MgAgPt3Si (R3m)

MgAgPt3Si was built from Mg2Pt3Si (R-3m) by replacing 50% of the Mg by Zn in an ordered pattern, then replacing Zn by Ag.

How was it computed?
r2SCAN: meta-GGA DFT (our DFT code), gave the structure
HSE06: hybrid DFT (our DFT code), relaxed for itself
PET-OMAD-S: machine-learned potential, relaxed for itself

Computing times, on virtual CPUs of a shared AMD EPYC server
Method | k-points | One run
r2SCAN (our DFT code) | 9×9×9 | 66 s on 1 CPU
v2-sregTM (VASP) | 9×9×9 | not given
r2SCAN+D3(BJ) (our DFT code) | 9×9×9 | 37 s on 1 CPU
HSE06 (our DFT code) | 9×9×9 | 62 s on 8 CPUs
PET-OMAD-S | n/a | under 1 s on 1 CPU
One run is the wall time to compute the 6-atom cell from scratch, at fixed geometry with those k-points, plus any analysis of its bands, orbitals and charges, which differs between methods.

HSE06 tends to make a metal's bands too wide and its moments too large, so a GGA is often nearer to measurement. The density of states is a broadened average over interpolated bands, and can be 20% or more from the value at the Fermi level itself.

What does the calculation predict?
Formation energy (eV/atom): r2SCAN gives −0.620, HSE06 gives −0.711, PET-OMAD-S gives −0.597
Volume per atom (Å³): r2SCAN gives 16.03, HSE06 gives 15.98, PET-OMAD-S gives 15.77
Bulk modulus (GPa): PET-OMAD-S gives 171
Density of states at E_F (states/eV per atom): r2SCAN gives 0.28, HSE06 gives 0.22

It has no band gap in r2SCAN, and the states at the Fermi level are mainly Pt d and Si p. It has none in HSE06 either.

What is known of its stability?
At 0 K, PET-OMAD-S finds no imaginary vibration in a supercell of 48 atoms.

Where are the atoms?
The crystal is trigonal (R3m). Its primitive cell in extended XYZ format, in Å:
6
Lattice="2.7279 1.575 3.7308 -2.7279 1.575 3.7308 0 -3.1499 3.7308" pbc="T T T"
Mg 0 0 4.215
Ag 0 0 6.925
Si 0 0 0.013
Pt 0 -1.579 1.878
Pt 1.367 0.789 1.878
Pt -1.367 0.789 1.878